Crystal record: RuNbCN (R3m)

RuNbCN was modelled from TiNbCN (R3m; itself made from TiN by substitution) by replacing Ti by Ru.

The geometry is from PBEsol (our DFT code, 420 eV cutoff) under symmetry constraints. Values from the machine-learned potential PET-OMat-S, r2SCAN (our DFT code) and LDA (VASP) follow a separate relaxation.

Computing times, on virtual CPUs of a shared Intel Xeon (Granite Rapids) server
Method | k-points | One run
PBEsol (our DFT code) | 15×15×15 | 2.1 min on 1 CPU
LDA (VASP) | 15×15×15 | not given
r2SCAN (our DFT code) | 15×15×15 | 2.2 min on 1 CPU
PET-OMat-S | n/a | under 1 s on 1 CPU
One run is the wall time to compute the 4-atom cell from scratch, at fixed geometry with those k-points, plus any analysis of its bands, orbitals and charges, which differs between methods.

A machine-learned potential finds that this structure, once disturbed, distorts and gains at least 114 meV per atom. The formation energy's elemental references include diamond-cubic C.

The crystal is trigonal, R3m (No. 160, hexagonal axes), with a = 3.149 Å, c = 14.685 Å. Its sites are C 3a (0, 0, 0.7397); N 3a (0, 0, 0.2422); Ru 3a (0, 0, 0.0206); Nb 3a (0, 0, 0.4975). Nb has 3 C at 2.26 and 3 N at 2.15 Å; Ru has 3 C at 1.97 Å.

Band gap (eV): PBEsol gives 0.03, r2SCAN gives 0.14, LDA gives 0.03
Formation energy (eV/atom): PBEsol gives −0.338, PET-OMat-S gives −0.215, r2SCAN gives −0.395, LDA gives −0.442
Volume per atom (Å³): PBEsol gives 10.51, PET-OMat-S gives 10.92, r2SCAN gives 10.74, LDA gives 10.33
Bulk modulus (GPa): PBEsol gives 270, r2SCAN gives 264
Shear modulus (GPa): PBEsol gives 74, r2SCAN gives 87
Highest TO phonon at Γ (cm⁻¹): PBEsol gives 753, PET-OMat-S gives 684, r2SCAN gives 744

At 0 K, PBEsol finds no imaginary vibration at the zone centre, though PET-OMat-S finds it unstable against strain.